Relaxed structures: NiAl

Films of NiAl with (001) faces were cut to different thicknesses. Each has the bulk's composition, and bare surfaces. The in-plane lattice was held at the bulk's, and all atoms relaxed.

NiAl (P213), relaxed in PW91 (VASP):
{"group": "P2_13", "cell": {"a": 4.627}, "sites": [["Al", "4a", 0.1557, 0.3443, 0.6557], ["Ni", "4a", 0.1458, 0.1458, 0.1458]]}

The (001) surface of NiAl (P213), 4.6 Å film, relaxed in PW91 (VASP):
8
Lattice="4.6266 0 0 0 4.6266 0 0 0 16.2761" pbc="T T F"
Al 3.034 1.717 6.632
Ni 3.937 4.022 6.781
Al 1.61 3.943 7.255
Ni 0.672 1.623 7.411
Ni 2.985 0.69 8.865
Al 3.924 2.997 9.021
Ni 1.624 2.917 9.495
Al 0.721 0.596 9.644

The (001) surface of NiAl (P213), 6.9 Å film, relaxed in PW91 (VASP):
12
Lattice="4.6266 0 0 0 4.6266 0 0 0 18.5889" pbc="T T F"
Al 3.045 1.677 6.616
Ni 3.933 3.996 6.72
Al 1.6 3.895 7.311
Ni 0.694 1.593 7.455
Ni 2.959 0.652 8.879
Al 3.935 2.985 8.901
Al 0.691 0.672 9.688
Ni 1.668 2.965 9.71
Ni 3.933 3.906 11.134
Al 3.027 1.582 11.278
Ni 0.694 1.683 11.869
Al 1.582 3.99 11.972

The (001) surface of NiAl (P213), 9.3 Å film, relaxed in PW91 (VASP):
16
Lattice="4.6266 0 0 0 4.6266 0 0 0 20.9018" pbc="T T F"
Al 3.037 1.728 6.619
Ni 3.922 4.039 6.717
Al 1.587 3.942 7.318
Ni 0.687 1.643 7.465
Ni 2.973 0.692 8.855
Al 3.933 3.039 8.904
Al 0.71 0.713 9.714
Ni 1.657 2.991 9.737
Al 3.024 1.6 11.188
Ni 3.97 3.949 11.165
Ni 0.659 1.621 12.047
Al 1.62 3.901 11.997
Ni 3 0.67 13.437
Al 3.9 2.998 13.584
Ni 1.609 2.901 14.185
Al 0.724 0.585 14.283

The (001) surface of NiAl (P213), 11.6 Å film, relaxed in PW91 (VASP):
20
Lattice="4.6266 0 0 0 4.6266 0 0 0 23.2146" pbc="T T F"
Al 3.04 1.702 6.628
Ni 3.927 4.01 6.711
Al 1.588 3.913 7.334
Ni 0.69 1.615 7.464
Ni 2.978 0.663 8.853
Al 3.934 3.009 8.904
Al 0.718 0.686 9.721
Ni 1.659 2.964 9.75
Ni 3.955 3.925 11.149
Al 3.025 1.566 11.187
Al 1.602 3.879 12.027
Ni 0.672 1.612 12.065
Ni 2.968 0.651 13.465
Al 3.909 2.999 13.493
Al 0.693 0.695 14.311
Ni 1.648 2.976 14.361
Ni 3.937 3.928 15.751
Al 3.039 1.599 15.881
Ni 0.7 1.697 16.504
Al 1.587 4.015 16.587
